Crystal record: TlZnCl3 (C2/m)

The starting structure is a calculated one from the Alexandria database (agm003706123).

Our DFT code relaxed the cell in HSE06, with our DFT code's soft PAW datasets, plane waves to 420 eV, Gaussian smearing of 0.02 eV. That geometry also served for r2SCAN+SOC (our DFT code). A copy was also relaxed with r2SCAN (our DFT code).

Computing times, on virtual CPUs of a shared AMD EPYC server
Method | k-points | One run
HSE06 (our DFT code) | 4×4×6 | 84 s on 4 CPUs
HSE06 (VASP) | 2×2×3 | not given
r2SCAN (our DFT code) | 4×4×6 | 58 s on 1 CPU
r2SCAN+SOC (our DFT code) | 4×4×6 | 64 s on 2 CPUs
HSE12 (VASP) | 2×2×3 | not given
One run is the wall time to compute the 10-atom cell from scratch, at fixed geometry with those k-points, plus any analysis of its bands, orbitals and charges, which differs between methods. Semilocal runs correct the energies, forces and stresses of HSE06 (VASP) for a coarse k-mesh, and a single run's time leaves them out.

data_TlZnCl3
_symmetry_space_group_name_H-M 'C2/m'
_symmetry_Int_Tables_number 12
_cell_length_a 12.537
_cell_length_b 9.554
_cell_length_c 5.054
_cell_angle_alpha 90
_cell_angle_beta 91.04
_cell_angle_gamma 90
loop_
_atom_site_label
_atom_site_fract_x
_atom_site_fract_y
_atom_site_fract_z
Cl1 0.4032 0 0.2304
Cl2 0.1231 0.2082 0.2279
Zn1 0 0.3286 0
Tl1 0.2089 0 0.773

Tl has 8 Cl at 3.24 to 3.70 Å; Zn has 4 Cl at 2.23 to 2.36 Å.

Property | HSE06 | r2SCAN | r2SCAN+SOC
Band gap (eV) | 5.14 | 4.36 | 4.19
Formation energy (eV/atom) | −1.239 | −1.322 | n/a
Volume per atom (Å³) | 30.27 | 28.01 | n/a
Harmonic-mean electron mass (m_e) | n/a | 0.624 | 0.791
Harmonic-mean hole mass (m_e) | n/a | 1.24 | n/a

In HSE06 the gap is indirect; the conduction edge is mainly Tl p.

At 0 K, PBEsol in our DFT code finds no imaginary vibration at the zone centre, though the machine-learned potential PET-MAD-S 1.6 finds a vibration that is very soft or unstable.